Relaxed structures: TiRu7

In TiRu7, every Ti atom was replaced by Al, Fe or Nb. Each began in the structure of TiRu7, and the atoms and the lattice relaxed within its symmetry.

TiRu7 (Fm-3m), relaxed in SOGGA (VASP):
{"group": "Fm-3m", "cell": {"a": 7.547}, "sites": [["Ru", "4b", 0, 0, 0.5], ["Ru", "24d", 0, 0.25, 0.25], ["Ti", "4a", 0, 0, 0]]}

AlRu7 (Fm-3m), relaxed in SOGGA (VASP):
{"group": "Fm-3m", "cell": {"a": 7.526}, "sites": [["Al", "4a", 0, 0, 0], ["Ru", "4b", 0, 0, 0.5], ["Ru", "24d", 0, 0.25, 0.25]]}

FeRu7 (Fm-3m), spin-polarized, relaxed in r2SCAN (VASP):
{"group": "Fm-3m", "cell": {"a": 7.548}, "sites": [["Fe", "4a", 0, 0, 0], ["Ru", "4b", 0, 0, 0.5], ["Ru", "24d", 0, 0.25, 0.25]]}

FeRu7 (Fm-3m), spin-polarized, relaxed in SOGGA (VASP):
{"group": "Fm-3m", "cell": {"a": 7.456}, "sites": [["Fe", "4a", 0, 0, 0], ["Ru", "4b", 0, 0, 0.5], ["Ru", "24d", 0, 0.25, 0.25]]}

NbRu7 (Fm-3m), relaxed in PBEsol (VASP):
{"group": "Fm-3m", "cell": {"a": 7.617}, "sites": [["Nb", "4a", 0, 0, 0], ["Ru", "4b", 0, 0, 0.5], ["Ru", "24d", 0, 0.25, 0.25]]}

NbRu7 (Fm-3m), relaxed in SOGGA (VASP):
{"group": "Fm-3m", "cell": {"a": 7.595}, "sites": [["Nb", "4a", 0, 0, 0], ["Ru", "4b", 0, 0, 0.5], ["Ru", "24d", 0, 0.25, 0.25]]}

FeRu7 (Fm-3m), held on the lattice of TiRu7, spin-polarized, relaxed in r2SCAN (VASP):
{"group": "Fm-3m", "cell": {"a": 7.615}, "sites": [["Fe", "4a", 0, 0, 0], ["Ru", "4b", 0, 0, 0.5], ["Ru", "24d", 0, 0.25, 0.25]]}

FeRu7 (Fm-3m), held on the lattice of TiRu7, spin-polarized, relaxed in PBEsol (VASP):
{"group": "Fm-3m", "cell": {"a": 7.568}, "sites": [["Fe", "4a", 0, 0, 0], ["Ru", "4b", 0, 0, 0.5], ["Ru", "24d", 0, 0.25, 0.25]]}

FeRu7 (Fm-3m), held on the lattice of TiRu7, spin-polarized, relaxed in SOGGA (VASP):
{"group": "Fm-3m", "cell": {"a": 7.547}, "sites": [["Fe", "4a", 0, 0, 0], ["Ru", "4b", 0, 0, 0.5], ["Ru", "24d", 0, 0.25, 0.25]]}
